Monoclinic Zn5Hg3Se4Te4 from first principles

Zn5Hg3Se4Te4 was modelled from Zn2SeTe (Cm; itself made from CdTe by substitution) by replacing 37.5% of the Zn by Hg in an ordered pattern.

How was it computed?
r2SCAN: meta-GGA DFT (VASP), gave the structure
HSE06: hybrid DFT (VASP), at the r2SCAN geometry
PBEsol: plane-wave DFT (VASP), relaxed for itself

Computing times, on virtual CPUs of a shared Intel Xeon server
Method | k-points | One run
r2SCAN (VASP) | 4×3×3 | 3.6 min on 8 CPUs
PBEsol (VASP) | 4×3×3 | 1.8 min on 4 CPUs
MS1 (VASP) | 4×3×3 | 4.5 min on 8 CPUs
B1WC (VASP) | 2×2×2 | 3.2 min on 16 CPUs
HSE06 (VASP) | 2×2×2 | 3.4 min on 16 CPUs
One run is the wall time to compute the 16-atom cell from scratch, at fixed geometry with those k-points, plus any analysis of its bands, orbitals and charges, which differs between methods.

Spin-orbit coupling is left out of the properties listed below, though the crystal holds Hg and Te.

Where are the atoms?
The crystal is monoclinic (Cm). Its primitive cell in POSCAR format:
Zn5Hg3Se4Te4
1.0
0.0052 0 -7.0562
0 -8.5479 0
-7.4391 4.2739 0.0055
Hg Zn Se Te
3 5 4 4
Direct
0.0234 0.9216 0.8431
0.0127 0.4088 0.8177
0.4998 0.5875 0.1751
0.0159 0.9218 0.3341
0.0159 0.4123 0.3341
0.4817 0.5795 0.6636
0.4814 0.0864 0.1727
0.4817 0.0841 0.6636
0.3986 0.9181 0.8362
0.3641 0.9347 0.3425
0.3911 0.4099 0.8199
0.3641 0.4079 0.3425
0.8966 0.5877 0.1754
0.856 0.5809 0.6484
0.8608 0.0913 0.1826
0.856 0.0675 0.6484

What does the calculation predict?
Band gap (eV): r2SCAN gives 0.12, HSE06 gives 0.57, PBEsol gives 0.00
Formation energy (eV/atom): r2SCAN gives −0.475, PBEsol gives −0.352
Volume per atom (Å³): r2SCAN gives 28.04, PBEsol gives 27.48

The r2SCAN gap is so narrow that the bands may be crossed or inverted.

What is known of its stability?
At 0 K, the machine-learned potential PET-OMAD-S+D3(BJ) finds no imaginary vibration in a supercell of 32 atoms. Its r2SCAN energy of mixing from Zn2SeTe and Hg2SeTe in the P3m1 structure is +17 meV/atom.